Relaxed structures: MgZnO2

In MgZnO2, one Zn atom in 8 was replaced by Al, In or Sn. All runs used one cell of 32 atoms, in which the atoms and the lattice relaxed.

Al substituting for Zn in MgZnO2 (P-4m2), 1 in 8, relaxed in PBE:
{"group": "I-42m", "cell": {"a": 9.274, "c": 9.121}, "sites": [["Al", "2a", 0, 0, 0], ["Mg", "16j", 0.0006, 0.2497, 0.2496], ["O", "8i", 0.1121, 0.1121, 0.8833], ["O", "8i", 0.1262, 0.1262, 0.3725], ["O", "16j", 0.1255, 0.374, 0.6284], ["Zn", "2b", 0, 0, 0.5], ["Zn", "4c", 0, 0.5, 0], ["Zn", "8i", 0.2491, 0.2491, 0.5018]]}

In substituting for Zn in MgZnO2 (P-4m2), 1 in 8, relaxed in PBE:
{"group": "I-42m", "cell": {"a": 9.35, "c": 9.217}, "sites": [["In", "2a", 0, 0, 0], ["Mg", "16j", 0.0008, 0.2534, 0.2546], ["O", "8i", 0.1244, 0.1244, 0.3728], ["O", "8i", 0.1306, 0.1306, 0.8655], ["O", "16j", 0.1234, 0.3739, 0.1261], ["Zn", "2b", 0, 0, 0.5], ["Zn", "4c", 0, 0.5, 0], ["Zn", "8i", 0.2468, 0.2468, 0.5019]]}

Sn substituting for Zn in MgZnO2 (P-4m2), 1 in 8, relaxed in PBE:
{"group": "I-42m", "cell": {"a": 9.359, "c": 9.248}, "sites": [["Mg", "16j", 0.0007, 0.2542, 0.2558], ["O", "8i", 0.1237, 0.1237, 0.3735], ["O", "8i", 0.1373, 0.1373, 0.8592], ["O", "16j", 0.1224, 0.374, 0.1252], ["Sn", "2a", 0, 0, 0], ["Zn", "2b", 0, 0, 0.5], ["Zn", "4c", 0, 0.5, 0], ["Zn", "8i", 0.247, 0.247, 0.5015]]}
